Relaxed structures: Mn

Films of Mn with (0001) faces were cut to different thicknesses. Each has the bulk's composition, and bare surfaces. The in-plane lattice was held at the bulk's, and all atoms relaxed.

The (0001) surface of Mn (P63/mmc), 4.0 Å film, relaxed in PBE (Quantum ESPRESSO) (doubtful):
2
Lattice="2.4824 0 0 -1.2412 2.1498 0 0 0 15.0063" pbc="T T F"
Mn 1.241 0.717 6.595
Mn 0 1.433 8.411

The (0001) surface of Mn (P63/mmc), 8.0 Å film, relaxed in PBE (Quantum ESPRESSO) (doubtful):
4
Lattice="2.4824 0 0 -1.2412 2.1498 0 0 0 19.0188" pbc="T T F"
Mn 1.241 0.717 6.584
Mn 0 1.433 8.459
Mn 1.241 0.717 10.56
Mn 0 1.433 12.434

The (0001) surface of Mn (P63/mmc), 8.0 Å film, relaxed in PBEsol (VASP) (doubtful):
4
Lattice="2.4513 0 0 -1.2256 2.1229 0 0 0 19.0188" pbc="T T F"
Mn 1.226 0.708 6.62
Mn 0 1.415 8.474
Mn 1.226 0.708 10.545
Mn 0 1.415 12.398

The (0001) surface of Mn (P63/mmc), 8.0 Å film, relaxed in LDA (SIESTA) (doubtful):
4
Lattice="2.4367 0 0 -1.2183 2.1102 0 0 0 19.0188" pbc="T T F"
Mn 1.218 0.703 6.647
Mn 0 1.407 8.483
Mn 1.218 0.703 10.536
Mn 0 1.407 12.372

The (0001) surface of Mn (P63/mmc), 12.0 Å film, relaxed in PBE (Quantum ESPRESSO) (doubtful):
6
Lattice="2.4824 0 0 -1.2412 2.1498 0 0 0 23.0313" pbc="T T F"
Mn 1.241 0.717 6.579
Mn 0 1.433 8.455
Mn 1.241 0.717 10.547
Mn 0 1.433 12.484
Mn 1.241 0.717 14.577
Mn 0 1.433 16.452

The (0001) surface of Mn (P63/mmc), 12.0 Å film, relaxed in PBEsol (VASP) (doubtful):
6
Lattice="2.4513 0 0 -1.2256 2.1229 0 0 0 23.0313" pbc="T T F"
Mn 1.226 0.708 6.641
Mn 0 1.415 8.495
Mn 1.226 0.708 10.56
Mn 0 1.415 12.472
Mn 1.226 0.708 14.536
Mn 0 1.415 16.39

The (0001) surface of Mn (P63/mmc), 12.0 Å film, relaxed in LDA (SIESTA) (doubtful):
6
Lattice="2.4367 0 0 -1.2183 2.1102 0 0 0 23.0313" pbc="T T F"
Mn 1.218 0.703 6.684
Mn 0 1.407 8.522
Mn 1.218 0.703 10.565
Mn 0 1.407 12.466
Mn 1.218 0.703 14.509
Mn 0 1.407 16.347

The (0001) surface of Mn (P63/mmc), 16.1 Å film, relaxed in PBE (Quantum ESPRESSO) (doubtful):
8
Lattice="2.4824 0 0 -1.2412 2.1498 0 0 0 27.0438" pbc="T T F"
Mn 1.241 0.717 6.573
Mn 0 1.433 8.45
Mn 1.241 0.717 10.534
Mn 0 1.433 12.485
Mn 1.241 0.717 14.559
Mn 0 1.433 16.509
Mn 1.241 0.717 18.594
Mn 0 1.433 20.471

The (0001) surface of Mn (P63/mmc), 16.1 Å film, relaxed in PBEsol (VASP) (doubtful):
8
Lattice="2.4513 0 0 -1.2256 2.1229 0 0 0 27.0438" pbc="T T F"
Mn 1.226 0.708 6.661
Mn 0 1.415 8.517
Mn 1.226 0.708 10.574
Mn 0 1.415 12.499
Mn 1.226 0.708 14.545
Mn 0 1.415 16.47
Mn 1.226 0.708 18.527
Mn 0 1.415 20.383

The (0001) surface of Mn (P63/mmc), 16.1 Å film, relaxed in LDA (SIESTA) (doubtful):
8
Lattice="2.4367 0 0 -1.2183 2.1102 0 0 0 27.0438" pbc="T T F"
Mn 1.218 0.703 6.721
Mn 0 1.407 8.563
Mn 1.218 0.703 10.596
Mn 0 1.407 12.513
Mn 1.218 0.703 14.531
Mn 0 1.407 16.448
Mn 1.218 0.703 18.481
Mn 0 1.407 20.322
